Orthorhombic Ni2MoWGe4Si4 from first principles

This crystal was derived from TiWGe2Si2 (F222; itself made from TiSi2 by substitution) by replacing 50% of the W by Mo in an ordered pattern, then replacing Ti by Ni.

How was it computed?
We optimised the atoms and lattice with plane-wave r2SCAN in our DFT code, keeping the symmetry. For comparison we relaxed it with the hybrid HSE06 (our DFT code) and PBEsol (our DFT code).

Computing times, on virtual CPUs of a shared AMD EPYC server
Method | k-points | One run
r2SCAN (our DFT code) | 7×5×5 | 83 s on 1 CPU
PBEsol (our DFT code) | 7×5×5 | 44 s on 1 CPU
LAK (VASP) | 7×5×5 | not given
HSE06 (our DFT code) | 7×5×5 | 1.9 min on 6 CPUs
One run is the wall time to compute the 12-atom cell from scratch, at fixed geometry with those k-points, plus any analysis of its bands, orbitals and charges, which differs between methods.

A machine-learned potential finds that this structure, once disturbed, distorts and gains at least 75 meV per atom. The properties listed below are for a state with no moment on Ni. HSE06 tends to make a metal's bands too wide and its moments too large, so a GGA is often nearer to measurement. The density of states is a broadened average over interpolated bands, and can be 20% or more from the value at the Fermi level itself.

What does the calculation predict?
Property | Method and value
Formation energy (eV/atom) | r2SCAN gives 0.214, HSE06 gives 0.157, PBEsol gives 0.029
Volume per atom (Å³) | r2SCAN gives 13.99, HSE06 gives 13.93, PBEsol gives 13.88
Density of states within 0.4 eV of E_F (states/eV per atom) | r2SCAN gives 0.65, HSE06 gives 0.40, PBEsol gives 0.69
Highest phonon at Γ (cm⁻¹) | r2SCAN gives 354, HSE06 gives 378, PBEsol gives 353

It has no band gap in r2SCAN. It has none in HSE06 either.

What is known of its stability?
At 0 K, r2SCAN finds it unstable, with imaginary vibration at the zone centre (down to 158i cm⁻¹). In r2SCAN it is unstable against its elements.

Where are the atoms?
data_Ni2MoWGe4Si4
_symmetry_space_group_name_H-M 'C222'
_symmetry_Int_Tables_number 21
_cell_length_a 8.096
_cell_length_b 9.303
_cell_length_c 4.458
_cell_angle_alpha 90
_cell_angle_beta 90
_cell_angle_gamma 90
loop_
_atom_site_label
_atom_site_fract_x
_atom_site_fract_y
_atom_site_fract_z
Si1 0.3298 0 0.5
Si2 0.1701 0 0
Ni1 0.25 0.25 0.2477
Ge1 0.0916 0.2507 0.7493
Mo1 0 0.5 0
W1 0 0 0.5